PdNiAlBi (Pmn21)

The starting structure is that of NiSi (Pnma), with half of the Ni replaced by Pd and Si replaced by equal parts of Al and Bi in one ordered arrangement.

PBE: plane-wave DFT (VASP), gave the structure
PET-OMat-S: machine-learned potential, relaxed for itself

Computing times, on virtual CPUs of a shared server
Method | k-points | One run
PBE (VASP) | 9×6×7 | 3.8 min on 1 CPU
PET-OMat-S | n/a | under 1 s on 1 CPU
One run is the wall time to compute the 8-atom cell from scratch, at fixed geometry with those k-points, plus any analysis of its bands, orbitals and charges, which differs between methods.

The density of states is a broadened average over interpolated bands, and can be 20% or more from the value at the Fermi level itself. The properties listed below are for a state with no moment on Ni.

The crystal is orthorhombic (Pmn21). Its primitive cell in extended XYZ format, in Å:
8
Lattice="4.1787 0 0 0 6.3541 0 0 0 5.2787" pbc="T T T"
Al 2.089 3.687 3.38
Al 0 2.668 0.74
Ni 2.089 1.66 1.796
Ni 0 4.694 4.436
Pd 0 2.206 3.408
Pd 2.089 4.148 0.769
Bi 0 5.899 1.973
Bi 2.089 0.455 4.612

Property | PBE | PET-OMat-S
Formation energy (eV/atom) | −0.326 | −0.326
Volume per atom (Å³) | 17.52 | 17.45
Bulk modulus (GPa) | n/a | 103
Density of states at E_F (states/eV per atom) | 0.51 | n/a
Highest phonon at Γ (cm⁻¹) | n/a | 278

It has no band gap in PBE.

At 0 K, local-orbital PBE in the program CP2K finds no imaginary vibration at the zone centre.